Relaxed structures: Pd2Cu3Ga8

In Pd2Cu3Ga8, one Ga atom in 16 (next to 4 Cu, 4 Ga and 2 Pd) was replaced by Si or Zn. All runs used one cell of 26 atoms, in which the atoms and the lattice relaxed.

Pd2Cu3Ga8 (Cmmm), relaxed in r2SCAN (doubtful: the k-mesh, or the interpolation on it, may be too coarse):
{"group": "Cmmm", "cell": {"a": 8.167, "b": 12.33, "c": 4.058}, "sites": [["Cu", "2a", 0, 0, 0], ["Cu", "4h", 0.2357, 0, 0.5], ["Ga", "4j", 0, 0.1366, 0.5], ["Ga", "4j", 0, 0.3903, 0.5], ["Ga", "8p", 0.2495, 0.1251, 0], ["Pd", "4i", 0, 0.2606, 0]]}

Pd2Cu3Ga8 (Cmmm), relaxed in PBEsol (doubtful: the k-mesh, or the interpolation on it, may be too coarse):
{"group": "Cmmm", "cell": {"a": 8.154, "b": 12.283, "c": 4.049}, "sites": [["Cu", "2a", 0, 0, 0], ["Cu", "4h", 0.234, 0, 0.5], ["Ga", "4j", 0, 0.1375, 0.5], ["Ga", "4j", 0, 0.3905, 0.5], ["Ga", "8p", 0.2491, 0.1253, 0], ["Pd", "4i", 0, 0.261, 0]]}

Pd2Cu3Ga8 (Cmmm), relaxed in HSE06 (doubtful: the k-mesh, or the interpolation on it, may be too coarse):
{"group": "Cmmm", "cell": {"a": 8.247, "b": 12.325, "c": 4.102}, "sites": [["Cu", "2a", 0, 0, 0], ["Cu", "4h", 0.2329, 0, 0.5], ["Ga", "4j", 0, 0.1401, 0.5], ["Ga", "4j", 0, 0.3902, 0.5], ["Ga", "8p", 0.2485, 0.1264, 0], ["Pd", "4i", 0, 0.2622, 0]]}

Si substituting for Ga (next to 4 Cu, 4 Ga and 2 Pd) in Pd2Cu3Ga8 (Cmmm), 1 in 16, relaxed in r2SCAN (doubtful: the k-mesh, or the interpolation on it, may be too coarse):
26
Lattice="0 -7.7677 0 4.4469 0 6.7827 -7.6186 3.8839 0.1459" pbc="T T T"
Cu -0.006 -3.864 0.004
Cu -0.006 -0.019 0.004
Ga -5.146 -3.916 0.847
Ga -5.146 0.032 0.847
Ga -1.439 -5.826 0.944
Ga -1.604 -1.942 1.052
Cu 0.949 -1.942 1.509
Cu -6.565 -1.942 1.618
Pd -2.911 -3.98 1.908
Pd -2.911 0.096 1.908
Ga -0.331 -3.905 2.553
Ga -0.331 0.021 2.553
Ga -4.211 -1.942 2.761
Ga -4.391 1.942 2.879
Ga 1.236 -5.826 4.039
Ga 1.028 -1.942 4.175
Ga -2.829 -3.916 4.382
Ga -2.829 0.032 4.382
Pd -0.288 -4.035 5.038
Pd -0.288 0.151 5.038
Cu 3.442 -1.942 5.311
Cu -4.101 -1.942 5.375
Ga -1.582 -1.942 5.886
Si -1.751 1.942 5.997
Ga 1.974 -3.905 6.068
Ga 1.974 0.021 6.068

Si substituting for Ga (next to 4 Cu, 4 Ga and 2 Pd) in Pd2Cu3Ga8 (Cmmm), 1 in 16, relaxed in PBEsol (doubtful: the k-mesh, or the interpolation on it, may be too coarse):
26
Lattice="0 -7.7719 0 4.4433 0 6.7771 -7.5739 3.8859 0.1205" pbc="T T T"
Cu -0.007 -3.869 0.005
Cu -0.007 -0.017 0.005
Ga -5.114 -3.918 0.837
Ga -5.114 0.032 0.837
Ga -1.429 -5.829 0.937
Ga -1.599 -1.943 1.049
Cu 0.942 -1.943 1.507
Cu -6.519 -1.943 1.585
Pd -2.881 -3.988 1.889
Pd -2.881 0.102 1.889
Ga -0.313 -3.909 2.548
Ga -0.313 0.023 2.548
Ga -4.164 -1.943 2.73
Ga -4.356 1.943 2.856
Ga 1.242 -5.829 4.031
Ga 1.022 -1.943 4.175
Ga -2.807 -3.918 4.356
Ga -2.807 0.032 4.356
Pd -0.276 -4.044 5.026
Pd -0.276 0.158 5.026
Cu -4.053 -1.943 5.347
Cu 3.437 -1.943 5.312
Ga -1.539 -1.943 5.854
Ga 1.982 -3.909 6.048
Ga 1.982 0.023 6.048
Si -1.718 1.943 5.972

Si substituting for Ga (next to 4 Cu, 4 Ga and 2 Pd) in Pd2Cu3Ga8 (Cmmm), 1 in 16, relaxed in HSE06 (doubtful: the k-mesh, or the interpolation on it, may be too coarse):
26
Lattice="0 -7.8959 0 4.5062 0 6.8731 -7.6037 3.9479 0.0715" pbc="T T T"
Cu -0.017 -3.94 0.011
Cu -0.017 -0.008 0.011
Ga -5.118 -3.981 0.78
Ga -5.118 0.033 0.78
Ga -1.484 -5.922 0.973
Ga -1.622 -1.974 1.063
Cu 0.953 -1.974 1.484
Cu -6.559 -1.974 1.552
Pd -2.911 -4.027 1.909
Pd -2.911 0.079 1.909
Ga -0.322 -3.963 2.571
Ga -0.322 0.015 2.571
Ga -4.181 -1.974 2.741
Ga -4.339 1.974 2.844
Ga 1.247 -5.922 4.096
Ga 1.076 -1.974 4.208
Ga -2.756 -3.981 4.383
Ga -2.756 0.033 4.383
Pd -0.214 -4.067 5.054
Pd -0.214 0.119 5.054
Cu -4.038 -1.974 5.396
Cu 3.526 -1.974 5.408
Ga -1.497 -1.974 5.895
Si -1.617 1.974 5.974
Ga 2.02 -3.963 6.143
Ga 2.02 0.015 6.143

Zn substituting for Ga (next to 4 Cu, 4 Ga and 2 Pd) in Pd2Cu3Ga8 (Cmmm), 1 in 16, relaxed in r2SCAN (doubtful: the k-mesh, or the interpolation on it, may be too coarse):
26
Lattice="0 -8.36 0 4.5497 0 6.9394 -7.1808 4.18 -0.2532" pbc="T T T"
Ga -1.24 -6.27 0.813
Ga -4.79 -4.194 0.764
Ga -1.235 -2.09 0.81
Ga -4.79 0.014 0.764
Pd -2.407 -4.177 1.578
Pd -2.407 -0.003 1.578
Cu 1.151 -6.27 1.757
Cu 1.145 -2.09 1.754
Ga -3.715 -2.09 2.436
Ga -3.708 2.09 2.431
Ga -0.006 -4.184 2.604
Ga -0.006 0.004 2.604
Ga -2.611 -4.194 4.088
Ga -2.611 0.014 4.088
Ga 1.086 -2.09 4.249
Ga 1.042 -6.27 4.278
Pd -0.22 -4.154 5.106
Pd -0.22 -0.026 5.106
Cu 3.397 -6.27 5.183
Cu 3.398 -2.09 5.19
Ga 2.159 -4.184 5.907
Ga -1.406 -2.09 5.883
Ga 2.159 0.004 5.907
Zn -1.39 2.09 5.873
Cu -2.625 0.021 6.682
Cu -2.625 4.159 6.682

Zn substituting for Ga (next to 4 Cu, 4 Ga and 2 Pd) in Pd2Cu3Ga8 (Cmmm), 1 in 16, relaxed in PBEsol (doubtful: the k-mesh, or the interpolation on it, may be too coarse):
26
Lattice="0 -8.361 0 4.5447 0 6.9319 -7.1454 4.1805 -0.2711" pbc="T T T"
Ga -1.226 -6.271 0.804
Ga -4.76 -4.196 0.754
Ga -1.225 -2.09 0.803
Ga -4.76 0.015 0.754
Pd -2.379 -4.178 1.56
Pd -2.379 -0.003 1.56
Cu 1.152 -6.271 1.758
Cu 1.143 -2.09 1.75
Ga -3.682 -2.09 2.414
Ga -3.677 2.09 2.411
Ga 0.005 -4.185 2.603
Ga 0.005 0.005 2.603
Ga -2.589 -4.196 4.065
Ga -2.589 0.015 4.065
Ga 1.083 -2.09 4.245
Ga 1.036 -6.271 4.276
Pd -0.218 -4.155 5.099
Pd -0.218 -0.025 5.099
Cu 3.392 -6.271 5.174
Cu 3.396 -2.09 5.186
Ga 2.16 -4.185 5.89
Ga -1.388 -2.09 5.866
Ga 2.16 0.005 5.89
Zn -1.371 2.09 5.855
Cu -2.594 0.025 6.657
Cu -2.594 4.156 6.657

Zn substituting for Ga (next to 4 Cu, 4 Ga and 2 Pd) in Pd2Cu3Ga8 (Cmmm), 1 in 16, relaxed in HSE06 (doubtful: the k-mesh, or the interpolation on it, may be too coarse):
26
Lattice="0 -8.4286 0 4.5847 0 6.9928 -7.2159 4.2143 -0.2684" pbc="T T T"
Ga -4.803 -4.225 0.746
Ga -4.803 0.011 0.746
Ga -1.272 -6.321 0.834
Ga -1.269 -2.107 0.832
Pd -2.429 -4.212 1.593
Pd -2.429 -0.003 1.593
Cu 1.149 -6.321 1.757
Cu 1.145 -2.107 1.755
Ga -3.73 -2.107 2.445
Ga -3.722 2.107 2.44
Ga -0.019 -4.219 2.622
Ga -0.019 0.004 2.622
Ga -2.599 -4.225 4.107
Ga -2.599 0.011 4.107
Ga 1.059 -6.321 4.305
Ga 1.104 -2.107 4.276
Pd -0.196 -4.181 5.128
Pd -0.196 -0.033 5.128
Cu 3.431 -6.321 5.238
Cu 3.432 -2.107 5.244
Ga -1.378 -2.107 5.903
Zn -1.354 2.107 5.887
Ga 2.173 -4.219 5.965
Ga 2.173 0.004 5.965
Cu -2.626 0.018 6.721
Cu -2.626 4.197 6.721
